Relaxed structures: Zr2Ta2WC5

One point defect at a time was put into Zr2Ta2WC5: C vacancy (next to 2 Ta and 4 Zr); Zr vacancy; H interstitial. The perfect cell has 30 atoms. Its lattice was held, and the atoms relaxed.

Zr2Ta2WC5 (C2/m), relaxed in PBEsol:
{"group": "C2/m", "cell": {"a": 10.553, "b": 3.182, "c": 7.798, "beta": 119.55}, "sites": [["C", "2d", 0, 0.5, 0.5], ["C", "4i", 0.1013, 0, 0.9076], ["C", "4i", 0.2014, 0.5, 0.2868], ["Ta", "4i", 0.1982, 0.5, 0.8029], ["W", "2b", 0, 0.5, 0], ["Zr", "4i", 0.1009, 0, 0.396]]}

A neutral C vacancy (next to 2 Ta and 4 Zr) in Zr2Ta2WC5 (C2/m), 30-atom cell, relaxed in r2SCAN:
{"group": "C2/m", "cell": {"a": 10.623, "b": 9.603, "c": 7.852, "beta": 119.49}, "sites": [["C", "4h", 0, 0.1678, 0.5], ["C", "4i", 0.1, 0, 0.9074], ["C", "4i", 0.2035, 0.5, 0.289], ["C", "8j", 0.1042, 0.3354, 0.9067], ["C", "8j", 0.2006, 0.1691, 0.29], ["Ta", "4i", 0.2133, 0.5, 0.8247], ["Ta", "8j", 0.2002, 0.1695, 0.7992], ["W", "2b", 0, 0.5, 0], ["W", "4g", 0, 0.1833, 0], ["Zr", "4i", 0.0995, 0, 0.3925], ["Zr", "8j", 0.1014, 0.3316, 0.3923]]}

A neutral C vacancy (next to 2 Ta and 4 Zr) in Zr2Ta2WC5 (C2/m), 30-atom cell, relaxed in PBEsol:
{"group": "C2/m", "cell": {"a": 10.553, "b": 9.546, "c": 7.798, "beta": 119.55}, "sites": [["C", "4h", 0, 0.1677, 0.5], ["C", "4i", 0.0993, 0, 0.9074], ["C", "4i", 0.2028, 0.5, 0.2883], ["C", "8j", 0.1034, 0.3357, 0.9064], ["C", "8j", 0.2005, 0.1687, 0.2903], ["Ta", "4i", 0.2124, 0.5, 0.8228], ["Ta", "8j", 0.1986, 0.1696, 0.7991], ["W", "2b", 0, 0.5, 0], ["W", "4g", 0, 0.1809, 0], ["Zr", "4i", 0.1003, 0, 0.394], ["Zr", "8j", 0.1019, 0.3316, 0.393]]}

A neutral Zr vacancy in Zr2Ta2WC5 (C2/m), 30-atom cell, relaxed in r2SCAN:
29
Lattice="-5.3116 -4.8017 0.0011 -5.3116 4.8017 0.0011 3.8643 0 -6.835" pbc="T T T"
W -1.316 3.201 -6.824
W -1.437 -3.081 -6.727
W -1.437 -0.12 -6.727
C -2.858 -1.601 -6.204
C 2.431 0.016 -6.199
C -2.88 1.585 -6.198
Ta 0.942 -1.601 -5.474
Ta -4.213 -0.058 -5.444
Ta 1.098 1.658 -5.445
C -5.717 -1.601 -4.864
C -0.4 0.022 -4.933
C -5.711 1.578 -4.932
Zr -7.238 0.056 -4.146
Zr -1.926 1.545 -4.147
C -3.418 -3.241 -3.396
C -3.418 0.04 -3.396
C -3.392 3.201 -3.43
Zr -4.829 -1.601 -2.74
Zr 0.374 -0.035 -2.743
Zr -4.937 1.636 -2.742
C -6.366 -0.001 -1.961
C -1.054 1.602 -1.962
C -1.013 -1.601 -1.852
Ta -7.766 -1.601 -1.465
Ta -2.472 0.001 -1.381
Ta -7.784 1.599 -1.38
C -3.863 -1.601 -0.637
C -9.196 -0.028 -0.635
C -3.885 1.629 -0.636

A neutral Zr vacancy in Zr2Ta2WC5 (C2/m), 30-atom cell, relaxed in PBEsol:
29
Lattice="-5.2766 -4.7731 0.0033 -5.2766 4.7731 0.0033 3.8417 0 -6.7864" pbc="T T T"
W -1.42 -3.097 -6.704
W -1.42 -0.085 -6.704
W -1.372 3.182 -6.742
C 2.429 0.004 -6.157
C -2.847 1.587 -6.154
C -2.826 -1.591 -6.147
Ta 0.951 -1.591 -5.426
Ta -4.193 -0.049 -5.42
Ta 1.084 1.64 -5.423
C -0.399 0.015 -4.889
C -5.675 1.576 -4.886
C -5.684 -1.591 -4.822
Zr -7.18 0.049 -4.098
Zr -1.904 1.542 -4.101
C -3.385 -3.215 -3.37
C -3.385 0.032 -3.37
C -3.37 3.182 -3.402
Zr -4.8 -1.591 -2.723
Zr 0.384 -0.033 -2.715
Zr -4.893 1.624 -2.712
C -1.013 -1.591 -1.862
C -6.312 -0.001 -1.94
C -1.036 1.592 -1.943
Ta -7.719 -1.591 -1.421
Ta -2.458 -0.007 -1.383
Ta -7.734 1.598 -1.379
C -3.847 -1.591 -0.632
C -9.134 -0.018 -0.627
C -3.858 1.61 -0.63

A neutral H interstitial in Zr2Ta2WC5 (C2/m), 30-atom cell, relaxed in r2SCAN:
31
Lattice="-5.3116 -4.8017 0.0011 -5.3116 4.8017 0.0011 3.8643 0 -6.835" pbc="T T T"
C -2.883 -1.595 -6.202
C 2.395 0 -6.173
C -2.883 1.595 -6.202
Ta 1.001 -1.57 -5.503
Ta -4.341 0 -5.483
Ta 1.001 1.57 -5.503
C -5.729 -1.599 -4.888
C -0.402 0 -4.902
C -5.729 1.599 -4.888
Zr -1.905 -1.607 -4.154
Zr -1.905 1.607 -4.154
Zr -7.229 0 -4.093
C -3.446 0 -3.473
C -3.375 -3.203 -3.421
C -3.375 3.203 -3.421
H -1.504 0 -2.948
Zr -4.834 -1.597 -2.698
Zr 0.461 0 -2.707
Zr -4.834 1.597 -2.698
C -6.338 0 -1.952
C -1 -1.691 -1.934
C -1 1.691 -1.934
Ta -2.383 0 -1.359
Ta -7.749 -1.63 -1.324
Ta -7.749 1.63 -1.324
C -3.879 -1.597 -0.623
C -9.172 0 -0.633
C -3.879 1.597 -0.623
W -5.213 0 -0.053
W -5.38 -3.313 -0.012
W -5.38 3.313 -0.012

A neutral H interstitial in Zr2Ta2WC5 (C2/m), 30-atom cell, relaxed in PBEsol:
31
Lattice="-5.2766 -4.7731 0.0033 -5.2766 4.7731 0.0033 3.8417 0 -6.7864" pbc="T T T"
C -2.856 -1.587 -6.153
C -2.856 1.587 -6.153
C 2.41 0 -6.148
Ta 1.003 -1.585 -5.454
Ta 1.003 1.585 -5.454
Ta -4.281 0 -5.44
C -0.393 0 -4.875
C -5.689 -1.591 -4.847
C -5.689 1.591 -4.847
Zr -1.886 -1.599 -4.106
Zr -7.17 0 -4.083
Zr -1.886 1.599 -4.106
C -3.352 -3.185 -3.391
C -3.409 0 -3.424
C -3.352 3.185 -3.391
H -1.506 0 -2.966
Zr -4.811 -1.588 -2.682
Zr 0.46 0 -2.692
Zr -4.811 1.588 -2.682
C -0.999 -1.653 -1.92
C -6.296 0 -1.942
C -0.999 1.653 -1.92
Ta -7.697 -1.596 -1.334
Ta -2.404 0 -1.333
Ta -7.697 1.596 -1.334
C -3.852 -1.591 -0.622
C -9.125 0 -0.622
C -3.852 1.591 -0.622
W -5.309 -3.213 -0.002
W -5.275 0 -0.004
W -5.309 3.213 -0.002
